Cubic Rh2NiGe from first principles

The starting structure is a calculated one from the Alexandria database (agm002168209).

The geometry is from r2SCAN (our DFT code, 500 eV cutoff) under symmetry constraints. Single-point runs followed with the hybrid HSE06 (our DFT code). Values from PBEsol (our DFT code) and the machine-learned potential MACE-MPA-0 follow a separate relaxation.

Computing times, on virtual CPUs of a shared AMD EPYC server
Method | k-points | One run
r2SCAN (our DFT code) | 11×11×11 | 25 s on 1 CPU
r2SCAN (VASP) | 11×11×11 | not given
PBEsol (our DFT code) | 11×11×11 | 24 s on 1 CPU
r2SCAN (our DFT code, second run) | 11×11×11 | 18 s on 1 CPU
HSE06 (our DFT code) | 10×10×10 | 47 s on 8 CPUs
HISS (our DFT code) | 10×10×10 | 54 s on 8 CPUs
MACE-MPA-0 | n/a | under 1 s on 1 CPU
PBEsol+DMFT (w2dynamics) | 10×10×10 | not given
One run is the wall time to compute the 4-atom cell from scratch, at fixed geometry with those k-points, plus any analysis of its bands, orbitals and charges, which differs between methods. DMFT's k-points and times are for primitive cells, which can have fewer atoms, and one run covers its bands and all the iterations of its loop.

r2SCAN tends to overstate a metal's moments. HSE06 tends to make a metal's bands too wide and its moments too large, so a GGA is often nearer to measurement. The density of states is a broadened average over interpolated bands, and can be 20% or more from the value at the Fermi level itself. Bulk Rh2NiGe was computed with parallel spins. At its relaxed geometry under PBEsol, one antiparallel start ends within 15 meV per magnetic atom, so the true order is left open. That test may not hold for r2SCAN, which finds much larger moments.

The crystal is cubic, Fm-3m (No. 225), with a = 5.917 Å. Its sites are Ni 4a (0, 0, 0); Ge 4b (0, 0, 1/2); Rh 8c (1/4, 1/4, 1/4).

Property | r2SCAN | HSE06 | PBEsol | MACE-MPA-0
Formation energy (eV/atom) | −0.317 | n/a | −0.320 | −0.315
Spin moment per atom (μB) | 0.32 | 0.38 | 0.24 | n/a
Volume per atom (Å³) | 12.95 | n/a | 12.77 | 13.22
Bulk modulus (GPa) | n/a | n/a | 240 | 227
Density of states at E_F (states/eV per atom) | 1.08 | 0.84 | 1.19 | n/a
Shear modulus (GPa) | n/a | n/a | 43 | 37
Highest phonon at Γ (cm⁻¹) | n/a | n/a | 231 | 180

It has no band gap in r2SCAN, and the states at the Fermi level are mainly Rh d and Ni d. It has none in HSE06 or HISS either. Dynamical mean-field theory (PBEsol+DMFT in w2dynamics; U = 8.5 eV and J = 0.93 eV on Ni d; U = 4.5 eV and J = 0.67 eV on Rh d) describes the paramagnet at 600 K. Such results depend on U and J. The paramagnet is a metal whose quasiparticles are damped, so its mass enhancement is rough. It has a mass enhancement of 2.2 and no large unscreened d moment.

The measured saturation moment per atom is 0.1425 μB at 4 K (Kanomata et al., 2006; it includes the orbital moment), while r2SCAN gives 0.32 μB.

At 0 K, PBEsol finds no imaginary vibration at the zone centre.